Relaxed structures: Ga2AlSb3

In Ga2AlSb3, one Sb atom in 18 (next to 4 Ga) was replaced by Sn, Te or Bi. All runs used one cell of 36 atoms, in which the atoms and the lattice relaxed.

Sn substituting for Sb (next to 4 Ga) in Ga2AlSb3 (P31m), 1 in 18, relaxed in r2SCAN:
{"group": "R3m", "cell": {"a": 12.996, "c": 21.433}, "sites": [["Al", "18c", 0.0003, 0.3329, 0.8331], ["Ga", "3a", 0, 0, 0.1667], ["Ga", "3a", 0, 0, 0.5001], ["Ga", "3a", 0, 0, 0.8312], ["Ga", "9b", 0.109, 0.218, 0.6663], ["Ga", "9b", 0.1106, 0.5553, 0.6667], ["Ga", "9b", 0.1108, 0.5554, 0.0001], ["Sb", "3a", 0, 0, 0.042], ["Sb", "3a", 0, 0, 0.3754], ["Sb", "9b", 0.11, 0.22, 0.8762], ["Sb", "9b", 0.1107, 0.2214, 0.2089], ["Sb", "9b", 0.1111, 0.2222, 0.5419], ["Sb", "18c", 0.0001, 0.3345, 0.3746], ["Sn", "3a", 0, 0, 0.709]]}

Sn substituting for Sb (next to 4 Ga) in Ga2AlSb3 (P31m), 1 in 18, relaxed in PBEsol:
{"group": "R3m", "cell": {"a": 12.951, "c": 21.333}, "sites": [["Al", "18c", 0.0004, 0.3328, 0.8331], ["Ga", "3a", 0, 0, 0.1667], ["Ga", "3a", 0, 0, 0.5001], ["Ga", "3a", 0, 0, 0.8311], ["Ga", "9b", 0.1089, 0.2179, 0.6663], ["Ga", "9b", 0.1106, 0.5553, 0.6669], ["Ga", "9b", 0.1108, 0.5554, 0.0002], ["Sb", "3a", 0, 0, 0.042], ["Sb", "3a", 0, 0, 0.3754], ["Sb", "9b", 0.1098, 0.2196, 0.8763], ["Sb", "9b", 0.1106, 0.2212, 0.2089], ["Sb", "9b", 0.111, 0.2221, 0.5419], ["Sb", "18c", 0.0002, 0.3347, 0.3744], ["Sn", "3a", 0, 0, 0.7089]]}

Te substituting for Sb (next to 4 Ga) in Ga2AlSb3 (P31m), 1 in 18, relaxed in r2SCAN:
{"group": "R3m", "cell": {"a": 13.06, "c": 21.41}, "sites": [["Al", "18c", 0.0001, 0.3338, 0.8336], ["Ga", "3a", 0, 0, 0.1663], ["Ga", "3a", 0, 0, 0.5006], ["Ga", "3a", 0, 0, 0.8368], ["Ga", "9b", 0.1018, 0.5509, 0.3324], ["Ga", "9b", 0.1106, 0.2213, 0.3327], ["Ga", "9b", 0.1109, 0.2219, 0], ["Sb", "3a", 0, 0, 0.0415], ["Sb", "3a", 0, 0, 0.3754], ["Sb", "9b", 0.1103, 0.5552, 0.5417], ["Sb", "9b", 0.1104, 0.2208, 0.2084], ["Sb", "9b", 0.1108, 0.2215, 0.5418], ["Sb", "18c", 0.0001, 0.3317, 0.3752], ["Te", "3a", 0, 0, 0.7065]]}

Te substituting for Sb (next to 4 Ga) in Ga2AlSb3 (P31m), 1 in 18, relaxed in PBEsol:
{"group": "R3m", "cell": {"a": 13.021, "c": 21.293}, "sites": [["Al", "18c", 0.0006, 0.3335, 0.167], ["Ga", "3a", 0, 0, 0.1662], ["Ga", "3a", 0, 0, 0.5007], ["Ga", "3a", 0, 0, 0.8363], ["Ga", "9b", 0.1023, 0.5512, 0.3329], ["Ga", "9b", 0.1105, 0.2211, 0.3327], ["Ga", "9b", 0.1109, 0.2217, 0], ["Sb", "3a", 0, 0, 0.0413], ["Sb", "3a", 0, 0, 0.3755], ["Sb", "9b", 0.1102, 0.2205, 0.2083], ["Sb", "9b", 0.1105, 0.2211, 0.542], ["Sb", "9b", 0.1107, 0.5554, 0.5416], ["Sb", "18c", 0.0019, 0.3351, 0.0416], ["Te", "3a", 0, 0, 0.7065]]}

Bi substituting for Sb (next to 4 Ga) in Ga2AlSb3 (P31m), 1 in 18, relaxed in r2SCAN:
{"group": "R3m", "cell": {"a": 13.025, "c": 21.464}, "sites": [["Al", "18c", 0, 0.3337, 0.4999], ["Bi", "3a", 0, 0, 0.7089], ["Ga", "3a", 0, 0, 0.1665], ["Ga", "3a", 0, 0, 0.5], ["Ga", "3a", 0, 0, 0.8362], ["Ga", "9b", 0.1071, 0.5536, 0.3319], ["Ga", "9b", 0.1109, 0.2219, 0.333], ["Ga", "9b", 0.111, 0.5555, 0.667], ["Sb", "3a", 0, 0, 0.042], ["Sb", "3a", 0, 0, 0.3753], ["Sb", "9b", 0.1106, 0.2212, 0.2086], ["Sb", "9b", 0.1109, 0.2218, 0.5412], ["Sb", "9b", 0.111, 0.2219, 0.8761], ["Sb", "18c", 0.0005, 0.3334, 0.0415]]}

Bi substituting for Sb (next to 4 Ga) in Ga2AlSb3 (P31m), 1 in 18, relaxed in PBEsol:
{"group": "R3m", "cell": {"a": 12.99, "c": 21.361}, "sites": [["Al", "18c", 0, 0.3338, 0.4999], ["Bi", "3a", 0, 0, 0.7089], ["Ga", "3a", 0, 0, 0.1665], ["Ga", "3a", 0, 0, 0.4999], ["Ga", "3a", 0, 0, 0.8364], ["Ga", "9b", 0.1072, 0.5536, 0.332], ["Ga", "9b", 0.1109, 0.2218, 0.3331], ["Ga", "9b", 0.111, 0.5555, 0.6672], ["Sb", "3a", 0, 0, 0.0419], ["Sb", "3a", 0, 0, 0.3752], ["Sb", "9b", 0.1105, 0.221, 0.2086], ["Sb", "9b", 0.1108, 0.2216, 0.5411], ["Sb", "9b", 0.1109, 0.2217, 0.8762], ["Sb", "18c", 0.0004, 0.3334, 0.0413]]}
